Computed properties of MgAgPdAu (Pmmm)

This crystal was derived from MgPtPdAu (Pmmm) by replacing Pt by Ag.

We optimised the atoms and lattice with plane-wave r2SCAN in our DFT code, keeping the symmetry. For comparison we relaxed it with the hybrid HSE06 (our DFT code).

Computing times, on virtual CPUs of a shared AMD EPYC server
Method | k-points | One run
r2SCAN (our DFT code) | 10×10×10 | 62 s on 1 CPU
r2SCAN+D3(BJ)-ATM (our DFT code) | 10×10×10 | 36 s on 1 CPU
rMS-RPBEl (VASP) | 10×10×10 | not given
HSE06 (our DFT code) | 8×8×8 | 45 s on 4 CPUs
One run is the wall time to compute the 4-atom cell from scratch, at fixed geometry with those k-points, plus any analysis of its bands, orbitals and charges, which differs between methods.

The plasma energy is the unscreened one, from the bands' slopes on the Fermi surface, which was sampled on a fine grid of its own, and not on the k-mesh. It is not the plasmon's energy, which is shifted by transitions between bands. Among metals that have been measured, Drude fits to optical data mostly come within 10% of such values for simple and noble metals. They are up to about 40% lower for transition metals and their compounds, and lower still for strongly correlated ones. The mean over directions is a root mean square. Spin-orbit coupling can matter with Au: in tests on metals with 5d elements, it lowered the plasma energy by 5% typically and 17% at most. The resistivity is only the part that phonons cause in a perfect, ordered crystal, by the Boltzmann equation with harmonic phonons and no thermal expansion. In tests, half of 74 compounds measured 1.1 to 2 times r2SCAN's value, or 1.2 to 2.1 times PBEsol's, in part from their defects. A quarter measured more, carbides often several times as much, and a few about a third less than was computed. Spin-orbit coupling is left out, and can matter with Au: in tests with Ta, W, Re, Ir and Pt, leaving it out put the resistivity 4 to 36% low. The mean over directions is the inverse of the mean conductivity, and is near a polycrystal's value. HSE06 tends to make a metal's bands too wide and its moments too large, so a GGA is often nearer to measurement.

The crystal is orthorhombic, Pmmm (No. 47), with a = 3.942 Å, b = 4.064 Å, c = 4.088 Å. Its sites are Mg 1a (0, 0, 0); Pd 1f (1/2, 1/2, 0); Ag 1g (0, 1/2, 1/2); Au 1d (1/2, 0, 1/2).

At 0 K, r2SCAN finds no imaginary vibration in a supercell of 108 atoms.

Method | Formation energy (eV/atom) | Volume per atom (Å³) | Resistivity from phonons at 300 K (mean over directions), in μΩ cm | Drude plasma energy (mean over directions), in eV
r2SCAN | −0.450 | 16.37 | 4.03 | 5.93
HSE06 | −0.510 | 16.54 | n/a | n/a

It has no band gap in r2SCAN. It has none in HSE06 either. The force field EAM has no result, as it relaxes the crystal to another structure.